Ti4IrPd3 (P4/mmm)

This crystal was modelled from Zr4IrCu3 (P4/mmm; itself made from CuZr by substitution) by replacing Zr by Ti, then replacing Cu by Pd.

Method
VASP relaxed the cell in PBEsol, with PBE PAW potentials (Ti_sv, Pd, Ir), a 500 eV cutoff, Gaussian smearing of 0.1 eV. That geometry also served for SCAN (VASP). A copy was also relaxed with the machine-learned potential MACE-MPA-0.

Computing times, on virtual CPUs of a shared server
Method | k-points | One run
PBEsol (VASP) | 7×7×13 | 3.5 min on 2 CPUs
SCAN (VASP) | 7×7×13 | 5.8 min on 8 CPUs
MACE-MPA-0 | n/a | under 1 s on 1 CPU
One run is the wall time to compute the 8-atom cell from scratch, at fixed geometry with those k-points, plus any analysis of its bands, orbitals and charges, which differs between methods.

A machine-learned potential finds that this structure, once disturbed, distorts and gains at least 35 meV per atom. The density of states is a broadened average over interpolated bands, and can be 20% or more from the value at the Fermi level itself.

Structure
The crystal is tetragonal (P4/mmm). Its primitive cell in POSCAR format:
Ti4IrPd3
1.0
6.5374 0 0
0 6.5374 0
0 0 2.8335
Pd Ti Ir
3 4 1
Direct
0 0.5 0
0 0 0
0.5 0 0
0.2554 0.7446 0.5
0.2554 0.2554 0.5
0.7446 0.7446 0.5
0.7446 0.2554 0.5
0.5 0.5 0

Properties
Method | Formation energy (eV/atom) | Volume per atom (Å³) | Density of states at E_F (states/eV per atom)
PBEsol | −0.591 | 15.14 | 1.30
MACE-MPA-0 | −0.594 | 15.61 | n/a
SCAN | n/a | n/a | 1.18

It has no band gap in PBEsol, and the states at the Fermi level are mainly Ti d.

Stability
At 0 K, MACE-MPA-0 finds it unstable, with imaginary vibration at the zone centre (down to 88i cm⁻¹).